Relaxed structures: ZrTi2SiO8

Films of ZrTi2SiO8 were cut with (010) or (100) faces. Each has the bulk's composition, and bare surfaces. Indices refer to the conventional cell of the ordered crystal (Cmmm). The in-plane lattice was held at the bulk's, and all atoms relaxed.

ZrTi2SiO8 (Cmmm), relaxed in HSE06:
{"group": "Cmmm", "cell": {"a": 6.339, "b": 6.484, "c": 5.957}, "sites": [["O", "4i", 0, 0.2947, 0], ["O", "4j", 0, 0.3164, 0.5], ["O", "8o", 0.1909, 0, 0.2159], ["Si", "2a", 0, 0, 0], ["Ti", "4l", 0, 0.5, 0.2373], ["Zr", "2d", 0, 0, 0.5]]}

The (010) surface of ZrTi2SiO8 (Cmmm), 9.7 Å film, relaxed in HSE06:
36
Lattice="5.9544 0 0 0 6.3339 0 0 0 22.1741" pbc="T T F"
O 0 0 6.644
O 2.977 0 6.686
Ti 1.434 0 7.738
Ti 4.52 0 7.738
O 1.268 2.016 7.745
O 4.686 2.016 7.745
O 1.268 4.318 7.745
O 4.686 4.318 7.745
Zr 2.977 3.167 7.887
Si 0 3.167 8.075
O 2.977 0 9.075
O 0 0 9.265
O 0 3.167 9.768
O 2.977 3.167 9.854
Si 0 0 11.087
Zr 2.977 0 11.087
O 1.305 1.266 11.087
O 4.649 1.266 11.087
Ti 1.439 3.167 11.087
Ti 4.515 3.167 11.087
O 1.305 5.068 11.087
O 4.649 5.068 11.087
O 2.977 3.167 12.32
O 0 3.167 12.406
O 0 0 12.91
O 2.977 0 13.099
Si 0 3.167 14.099
Zr 2.977 3.167 14.288
Ti 1.434 0 14.436
Ti 4.52 0 14.436
O 1.268 2.016 14.429
O 4.686 2.016 14.429
O 1.268 4.318 14.429
O 4.686 4.318 14.429
O 0 0 15.53
O 2.977 0 15.488

The (010) surface of ZrTi2SiO8 (Cmmm), 9.7 Å film, relaxed in PBEsol:
36
Lattice="5.9608 0 0 0 6.3485 0 0 0 22.1741" pbc="T T F"
O 0 0 6.628
O 2.98 0 6.668
Ti 1.439 0 7.73
Ti 4.522 0 7.73
O 1.271 2.016 7.734
O 4.69 2.016 7.734
O 1.271 4.332 7.734
O 4.69 4.332 7.734
Zr 2.98 3.174 7.886
Si 0 3.174 8.064
O 2.98 0 9.073
O 0 0 9.262
O 0 3.174 9.765
O 2.98 3.174 9.848
Si 0 0 11.087
Zr 2.98 0 11.087
O 1.307 1.269 11.087
O 4.654 1.269 11.087
Ti 1.442 3.174 11.087
Ti 4.519 3.174 11.087
O 1.307 5.08 11.087
O 4.654 5.08 11.087
O 2.98 3.174 12.326
O 0 3.174 12.409
O 0 0 12.913
O 2.98 0 13.101
Si 0 3.174 14.11
Zr 2.98 3.174 14.288
Ti 1.439 0 14.444
Ti 4.522 0 14.444
O 1.271 2.016 14.44
O 4.69 2.016 14.44
O 1.271 4.332 14.44
O 4.69 4.332 14.44
O 0 0 15.546
O 2.98 0 15.506

The (010) surface of ZrTi2SiO8 (Cmmm), 9.7 Å film, relaxed in r2SCAN:
36
Lattice="5.9835 0 0 0 6.3489 0 0 0 22.1741" pbc="T T F"
O 0 0 6.624
O 2.992 0 6.667
Ti 1.441 0 7.727
Ti 4.542 0 7.727
O 1.27 2.019 7.741
O 4.714 2.019 7.741
O 1.27 4.33 7.741
O 4.714 4.33 7.741
Zr 2.992 3.174 7.875
Si 0 3.174 8.071
O 2.992 0 9.07
O 0 0 9.265
O 0 3.174 9.761
O 2.992 3.174 9.847
Si 0 0 11.087
Zr 2.992 0 11.087
O 1.308 1.266 11.087
O 4.676 1.266 11.087
Ti 1.446 3.174 11.087
Ti 4.538 3.174 11.087
O 1.308 5.083 11.087
O 4.676 5.083 11.087
O 2.992 3.174 12.327
O 0 3.174 12.413
O 0 0 12.909
O 2.992 0 13.104
Si 0 3.174 14.104
Zr 2.992 3.174 14.299
Ti 1.441 0 14.447
Ti 4.542 0 14.447
O 1.27 2.019 14.433
O 4.714 2.019 14.433
O 1.27 4.33 14.433
O 4.714 4.33 14.433
O 0 0 15.55
O 2.992 0 15.507

The (100) surface of ZrTi2SiO8 (Cmmm), 9.5 Å film, relaxed in HSE06:
36
Lattice="5.9544 0 0 0 6.4836 0 0 0 21.7812" pbc="T T F"
O 1.269 3.242 6.543
O 4.685 3.242 6.543
Zr 2.977 3.242 7.464
O 0 1.227 7.58
O 2.977 1.159 7.65
O 0 5.257 7.58
O 2.977 5.325 7.65
Si 0 3.242 7.657
Ti 1.431 0 7.854
Ti 4.523 0 7.854
O 1.268 3.242 8.964
O 4.686 3.242 8.964
O 1.294 0 9.673
O 4.66 0 9.673
Si 0 0 10.891
Zr 2.977 0 10.891
O 0 1.818 10.891
O 2.977 2.02 10.891
Ti 1.431 3.242 10.891
Ti 4.523 3.242 10.891
O 2.977 4.464 10.891
O 0 4.666 10.891
O 1.294 0 12.108
O 4.66 0 12.108
O 1.268 3.242 12.817
O 4.686 3.242 12.817
Ti 1.431 0 13.927
Ti 4.523 0 13.927
O 2.977 1.159 14.132
Si 0 3.242 14.124
O 2.977 5.325 14.132
O 0 1.227 14.201
O 0 5.257 14.201
Zr 2.977 3.242 14.317
O 1.269 3.242 15.238
O 4.685 3.242 15.238

The (100) surface of ZrTi2SiO8 (Cmmm), 9.5 Å film, relaxed in PBEsol:
36
Lattice="5.9608 0 0 0 6.4923 0 0 0 21.7812" pbc="T T F"
O 1.275 3.246 6.524
O 4.686 3.246 6.524
Zr 2.98 3.246 7.46
O 0 1.239 7.575
O 2.98 1.166 7.642
Si 0 3.246 7.649
O 0 5.253 7.575
O 2.98 5.327 7.642
Ti 1.436 0 7.849
Ti 4.524 0 7.849
O 1.27 3.246 8.961
O 4.69 3.246 8.961
O 1.295 0 9.669
O 4.666 0 9.669
Si 0 0 10.891
Zr 2.98 0 10.891
O 0 1.819 10.891
O 2.98 2.018 10.891
Ti 1.435 3.246 10.891
Ti 4.525 3.246 10.891
O 2.98 4.474 10.891
O 0 4.674 10.891
O 1.295 0 12.112
O 4.666 0 12.112
O 1.27 3.246 12.821
O 4.69 3.246 12.821
Ti 1.436 0 13.932
Ti 4.524 0 13.932
O 2.98 1.166 14.139
Si 0 3.246 14.133
O 2.98 5.327 14.139
O 0 1.239 14.206
O 0 5.253 14.206
Zr 2.98 3.246 14.321
O 1.275 3.246 15.258
O 4.686 3.246 15.258

The (100) surface of ZrTi2SiO8 (Cmmm), 9.5 Å film, relaxed in r2SCAN:
36
Lattice="5.9835 0 0 0 6.5005 0 0 0 21.7812" pbc="T T F"
O 1.273 3.25 6.531
O 4.71 3.25 6.531
Zr 2.992 3.25 7.455
O 0 1.24 7.576
Si 0 3.25 7.648
O 0 5.26 7.576
O 2.992 1.166 7.651
O 2.992 5.334 7.651
Ti 1.439 0 7.849
Ti 4.545 0 7.849
O 1.269 3.25 8.958
O 4.714 3.25 8.958
O 1.296 0 9.672
O 4.687 0 9.672
Si 0 0 10.891
Zr 2.992 0 10.891
O 0 1.815 10.891
O 2.992 2.023 10.891
Ti 1.438 3.25 10.891
Ti 4.546 3.25 10.891
O 2.992 4.478 10.891
O 0 4.685 10.891
O 1.296 0 12.109
O 4.687 0 12.109
O 1.269 3.25 12.823
O 4.714 3.25 12.823
Ti 1.439 0 13.932
Ti 4.545 0 13.932
O 2.992 1.166 14.13
Si 0 3.25 14.134
O 2.992 5.334 14.13
O 0 1.24 14.205
O 0 5.26 14.205
Zr 2.992 3.25 14.326
O 1.273 3.25 15.251
O 4.71 3.25 15.251
